Crystal record: Cs4HfZrI8Br4 (C2/m)

This crystal was modelled from Cs4HfZrI12 (R-3m; itself made from Cs2HfI6 by substitution) by replacing 33.3% of the I by Br in an ordered pattern.

Structure relaxed by PBEsol in a DFT program. Also run on that structure: r2SCAN. Relaxed separately: the machine-learned potential PET-OMat-S+D3(BJ).

Computing times, on virtual CPUs of a shared Intel Xeon (Granite Rapids) server
Method | k-points | One run
PBEsol | 3×3×3 | 2.7 min on 2 CPUs
r2SCAN | 3×3×3 | 93 s on 2 CPUs
PET-OMat-S+D3(BJ) | n/a | under 1 s on 1 CPU
One run is the wall time to compute the 18-atom cell from scratch, at fixed geometry with those k-points, plus any analysis of its bands, orbitals and charges, which differs between methods.

Spin-orbit coupling is left out of the properties listed below, though the crystal holds I. The formation energy's elemental references include the Br2 molecule and the I2 molecule.

data_Cs4HfZrI8Br4
_symmetry_space_group_name_H-M 'C2/m'
_symmetry_Int_Tables_number 12
_cell_length_a 13.699
_cell_length_b 8.121
_cell_length_c 13.687
_cell_angle_alpha 90
_cell_angle_beta 107.38
_cell_angle_gamma 90
loop_
_atom_site_label
_atom_site_fract_x
_atom_site_fract_y
_atom_site_fract_z
Zr1 0 0.5 0.5
I1 0.3754 0.2489 0.3753
I2 0.1237 0.2475 0.1241
Br1 0.8829 0 0.1167
Br2 0.3823 0 0.6177
Cs1 0.3749 0 0.1247
Cs2 0.1251 0 0.3752
Hf1 0 0 0

Hf has 2 Br at 2.58 and 4 I at 2.84 Å; Zr has 2 Br at 2.60 and 4 I at 2.86 Å.

Band gap (eV): PBEsol gives 1.72, r2SCAN gives 2.10
Formation energy (eV/atom): PBEsol gives −1.590, PET-OMat-S+D3(BJ) gives −1.707
Volume per atom (Å³): PBEsol gives 40.37, PET-OMat-S+D3(BJ) gives 41.21

In PBEsol the gap is nearly direct; the valence edge is mainly I p; the conduction edge is mainly Zr d.

At 0 K, PET-OMat-S+D3(BJ) finds a vibration that is very soft or unstable. Its PBEsol energy of mixing from Cs4HfZrI12 and Cs4HfZrBr12 in the R-3m structure is +4 meV/atom.